Relaxed structures: GeTe

Hydrostatic pressure was applied to GeTe. The atoms and the lattice relaxed at each pressure.

GeTe (R3m), relaxed in SCAN (VASP):
{"group": "R3m", "cell": {"a": 4.182, "c": 10.575}, "sites": [["Ge", "3a", 0, 0, 0.9977], ["Te", "3a", 0, 0, 0.5233]]}

GeTe (R3m), at 1.5 GPa, relaxed in SCAN (VASP):
{"group": "R3m", "cell": {"a": 4.149, "c": 10.391}, "sites": [["Ge", "3a", 0, 0, 0.9996], ["Te", "3a", 0, 0, 0.5214]]}

GeTe (R3m), at 1.5 GPa, relaxed in LDA (CP2K):
{"group": "R3m", "cell": {"a": 4.113, "c": 10.361}, "sites": [["Ge", "3a", 0, 0, 0.9983], ["Te", "3a", 0, 0, 0.5227]]}

GeTe (R3m), at 3 GPa, relaxed in r2SCAN (VASP):
{"group": "R3m", "cell": {"a": 4.129, "c": 10.511}, "sites": [["Ge", "3a", 0, 0, 0.0033], ["Te", "3a", 0, 0, 0.4757]]}

GeTe (R3m), at 3 GPa, relaxed in SCAN (VASP):
{"group": "R3m", "cell": {"a": 4.118, "c": 10.259}, "sites": [["Ge", "3a", 0, 0, 0.001], ["Te", "3a", 0, 0, 0.52]]}

GeTe (R3m), at 3 GPa, relaxed in LDA (CP2K):
{"group": "R3m", "cell": {"a": 4.085, "c": 10.228}, "sites": [["Ge", "3a", 0, 0, 0.9995], ["Te", "3a", 0, 0, 0.5215]]}

GeTe (R3m), at 4.5 GPa, relaxed in r2SCAN (VASP):
{"group": "R3m", "cell": {"a": 4.104, "c": 10.352}, "sites": [["Ge", "3a", 0, 0, 0.9981], ["Te", "3a", 0, 0, 0.5229]]}

GeTe (R3m), at 4.5 GPa, relaxed in SCAN (VASP):
{"group": "R3m", "cell": {"a": 4.091, "c": 10.148}, "sites": [["Ge", "3a", 0, 0, 0.9978], ["Te", "3a", 0, 0, 0.4812]]}

GeTe (R3m), at 4.5 GPa, relaxed in LDA (CP2K):
{"group": "R3m", "cell": {"a": 4.06, "c": 10.118}, "sites": [["Ge", "3a", 0, 0, 0.0007], ["Te", "3a", 0, 0, 0.5203]]}

GeTe (R3m), at 6 GPa, relaxed in r2SCAN (VASP):
{"group": "R3m", "cell": {"a": 4.079, "c": 10.224}, "sites": [["Ge", "3a", 0, 0, 0.0006], ["Te", "3a", 0, 0, 0.4784]]}

GeTe (R3m), at 6 GPa, relaxed in PBEsol (GPAW):
{"group": "R3m", "cell": {"a": 4.043, "c": 9.982}, "sites": [["Ge", "3a", 0, 0, 0.0042], ["Te", "3a", 0, 0, 0.5168]]}

GeTe (R3m), at 6 GPa, relaxed in LDA (Quantum ESPRESSO):
{"group": "R3m", "cell": {"a": 4.025, "c": 9.934}, "sites": [["Ge", "3a", 0, 0, 0.9964], ["Te", "3a", 0, 0, 0.4826]]}

GeTe (R3m), at 6 GPa, relaxed in SCAN (VASP):
{"group": "R3m", "cell": {"a": 4.065, "c": 10.056}, "sites": [["Ge", "3a", 0, 0, 0.9967], ["Te", "3a", 0, 0, 0.4823]]}
